Relaxed structures: HfZrTi2Nb4Ge4

Hydrostatic pressure was applied to HfZrTi2Nb4Ge4. The atoms and the lattice relaxed at each pressure.

HfZrTi2Nb4Ge4 (Amm2), at 4 GPa, relaxed in r2SCAN (VASP):
{"group": "Amm2", "cell": {"a": 5.343, "b": 5.353, "c": 14.507}, "sites": [["Ge", "2a", 0, 0, 0.5381], ["Ge", "2a", 0, 0, 0.8155], ["Ge", "2b", 0.5, 0, 0.0381], ["Ge", "2b", 0.5, 0, 0.3168], ["Hf", "2b", 0.5, 0, 0.5001], ["Nb", "8f", 0.2504, 0.25, 0.6787], ["Ti", "2a", 0, 0, 0.3525], ["Ti", "2b", 0.5, 0, 0.8526], ["Zr", "2a", 0, 0, 0.999]]}

HfZrTi2Nb4Ge4 (Amm2), at 4 GPa, relaxed in PBEsol (Quantum ESPRESSO):
{"group": "Amm2", "cell": {"a": 5.297, "b": 5.309, "c": 14.402}, "sites": [["Ge", "2a", 0, 0, 0.538], ["Ge", "2a", 0, 0, 0.8157], ["Ge", "2b", 0.5, 0, 0.038], ["Ge", "2b", 0.5, 0, 0.3166], ["Hf", "2b", 0.5, 0, 0.5], ["Nb", "8f", 0.2503, 0.25, 0.6786], ["Ti", "2a", 0, 0, 0.3527], ["Ti", "2b", 0.5, 0, 0.8528], ["Zr", "2a", 0, 0, 0.9992]]}

HfZrTi2Nb4Ge4 (Amm2), at 8 GPa, relaxed in r2SCAN (VASP):
{"group": "Amm2", "cell": {"a": 5.301, "b": 5.311, "c": 14.409}, "sites": [["Ge", "2a", 0, 0, 0.5378], ["Ge", "2a", 0, 0, 0.8157], ["Ge", "2b", 0.5, 0, 0.0378], ["Ge", "2b", 0.5, 0, 0.3171], ["Hf", "2b", 0.5, 0, 0.4999], ["Nb", "8f", 0.2503, 0.25, 0.1787], ["Ti", "2a", 0, 0, 0.3528], ["Ti", "2b", 0.5, 0, 0.8529], ["Zr", "2a", 0, 0, 0.9989]]}

HfZrTi2Nb4Ge4 (Amm2), at 8 GPa, relaxed in PBEsol (Quantum ESPRESSO):
{"group": "Amm2", "cell": {"a": 5.255, "b": 5.268, "c": 14.306}, "sites": [["Ge", "2a", 0, 0, 0.5377], ["Ge", "2a", 0, 0, 0.816], ["Ge", "2b", 0.5, 0, 0.0376], ["Ge", "2b", 0.5, 0, 0.3168], ["Hf", "2b", 0.5, 0, 0.4998], ["Nb", "8f", 0.2502, 0.25, 0.6786], ["Ti", "2a", 0, 0, 0.353], ["Ti", "2b", 0.5, 0, 0.8531], ["Zr", "2a", 0, 0, 0.999]]}

HfZrTi2Nb4Ge4 (Amm2), at 16 GPa, relaxed in r2SCAN (VASP):
{"group": "Amm2", "cell": {"a": 5.226, "b": 5.238, "c": 14.235}, "sites": [["Ge", "2a", 0, 0, 0.5373], ["Ge", "2a", 0, 0, 0.8162], ["Ge", "2b", 0.5, 0, 0.0372], ["Ge", "2b", 0.5, 0, 0.3175], ["Hf", "2b", 0.5, 0, 0.4995], ["Nb", "8f", 0.2503, 0.25, 0.1787], ["Ti", "2a", 0, 0, 0.3532], ["Ti", "2b", 0.5, 0, 0.8533], ["Zr", "2a", 0, 0, 0.9987]]}

HfZrTi2Nb4Ge4 (Amm2), at 16 GPa, relaxed in PBEsol (Quantum ESPRESSO):
{"group": "Amm2", "cell": {"a": 5.184, "b": 5.198, "c": 14.134}, "sites": [["Ge", "2a", 0, 0, 0.5371], ["Ge", "2a", 0, 0, 0.8165], ["Ge", "2b", 0.5, 0, 0.0371], ["Ge", "2b", 0.5, 0, 0.3173], ["Hf", "2b", 0.5, 0, 0.4995], ["Nb", "8f", 0.2502, 0.25, 0.6787], ["Ti", "2a", 0, 0, 0.3533], ["Ti", "2b", 0.5, 0, 0.8534], ["Zr", "2a", 0, 0, 0.9989]]}
